RhCu2Al4 (Cmmm)

RhCu2Al4 was modelled from IrCu2Al4 (Cmmm) by replacing Ir by Rh.

Our DFT code relaxed the cell in r2SCAN, with our DFT code's soft PAW datasets, plane waves to 500 eV, Gaussian smearing of 0.1 eV. A copy was also relaxed with the hybrid HSE06 (our DFT code), PBEsol (our DFT code) and the machine-learned potential MACE-MPA-0.

Computing times, on virtual CPUs of a shared AMD EPYC server
Method | k-points | One run
r2SCAN (our DFT code) | 7×7×9 | 46 s on 1 CPU
r2SCAN (VASP) | 7×7×9 | not given
PBEsol (our DFT code) | 7×7×9 | 31 s on 1 CPU
MS2 (GPAW) | 7×7×9 | not given
HSE06 (our DFT code) | 6×6×7 | 82 s on 2 CPUs
HSEsol (our DFT code) | 6×6×7 | 81 s on 2 CPUs
MACE-MPA-0 | n/a | under 1 s on 1 CPU
One run is the wall time to compute the 7-atom cell from scratch, at fixed geometry with those k-points, plus any analysis of its bands, orbitals and charges, which differs between methods.

HSE06 tends to make a metal's bands too wide and its moments too large, so a GGA is often nearer to measurement. The density of states is a broadened average over interpolated bands, and can be 20% or more from the value at the Fermi level itself. A review of the runs doubts the shear modulus from HSE06 (our DFT code) and HSEsol (our DFT code), as the k-mesh, or the interpolation on it, may be too coarse.

Property | r2SCAN | HSE06 | PBEsol | MACE-MPA-0
Formation energy (eV/atom) | −0.537 | −0.580 | −0.498 | −0.491
Volume per atom (Å³) | 14.25 | 14.36 | 14.17 | 14.52
Bulk modulus (GPa) | 142 | 135 | 139 | 138
Density of states at E_F (states/eV per atom) | 0.23 | 0.20 | 0.25 | n/a
Shear modulus (GPa) | 90 | n/a | 85 | 72
Debye temperature from elasticity (K) | 546 | n/a | 531 | 492
Highest phonon at Γ (cm⁻¹) | n/a | 370 | 377 | 346

It has no band gap in r2SCAN. It has none in HSE06 or HSEsol either.

At 0 K, PBEsol finds no imaginary vibration at the zone centre.

The crystal is orthorhombic (Cmmm). Its primitive cell in fractional coordinates:
a, b, c = 5.056, 5.056, 4.06 Å; α, β, γ = 90°, 90°, 105.99°
Al 0 0.5 0
Al 0.5 0 0
Al 0.2745 0.2745 0.5
Al 0.7255 0.7255 0.5
Cu 0.7624 0.2376 0.5
Cu 0.2376 0.7624 0.5
Rh 0 0 0